Relaxed structures: Ge3SiO8

One point defect at a time was put into Ge3SiO8: Si-on-Ge antisite (site 1 of 2); O interstitial. The perfect cell has 24 atoms. Its lattice was held, and the atoms relaxed.

A neutral Si-on-Ge antisite (site 1 of 2) in Ge3SiO8 (Cmmm), 24-atom cell, relaxed in PBE (GPAW):
24
Lattice="0 -6.248 0 -6.2692 0 0 3.1346 -3.124 -5.7229" pbc="T T T"
Ge 0 -6.248 -5.712
Ge -3.135 -3.124 -5.71
O -3.135 -7.419 -5.644
O -3.135 -5.077 -5.644
Si -3.135 -6.248 -4.267
Ge 0 -3.124 -4.268
O -1.218 -6.248 -4.226
O 1.218 -6.248 -4.226
O -1.946 -3.124 -4.223
O 1.946 -3.124 -4.223
O -3.135 -7.467 -2.939
Si 0 -6.248 -2.871
O -3.135 -5.029 -2.939
O 0 -4.388 -2.851
Si -3.135 -3.124 -2.877
O 0 -1.86 -2.851
O -5.089 -6.248 -1.489
Ge -3.135 -6.248 -1.483
O -1.18 -6.248 -1.489
O -4.313 -3.124 -1.509
O -1.957 -3.124 -1.509
Ge 0 -3.124 -1.425
O -3.135 -5.042 -0.01
O -3.135 -1.206 -0.01

A neutral O interstitial in Ge3SiO8 (Cmmm), 24-atom cell, relaxed in PBE (GPAW):
25
Lattice="0 -6.248 0 -6.2692 0 0 3.1346 -3.124 -5.7229" pbc="T T T"
Ge 3.03 -9.331 -5.67
O 0.169 -8.152 -5.716
O -1.286 -6.23 -4.354
Ge -3.264 -6.213 -4.312
O 1.087 -6.194 -4.347
Ge -0.089 -3.18 -4.33
O -2.027 -3.178 -4.24
O 1.881 -3.119 -4.204
Si -0.149 -6.268 -3.046
O -0.217 -1.939 -2.993
O -3.041 -7.495 -2.918
O -3.197 -4.993 -2.887
O -0.05 -4.438 -2.907
Si -3.177 -3.093 -2.891
O 1.105 -6.808 -2.032
O -1.156 -6.226 -1.552
O -4.385 -3.115 -1.554
O -2.014 -3.138 -1.56
Ge -3.014 -6.214 -1.477
Ge -0.068 -3.112 -1.513
O -4.915 -5.779 -1.06
Ge -3.187 -3.142 -0.093
O -0.074 -1.87 -0.065
O -3.15 -1.21 -0.078
O -0.16 -4.275 -0.014
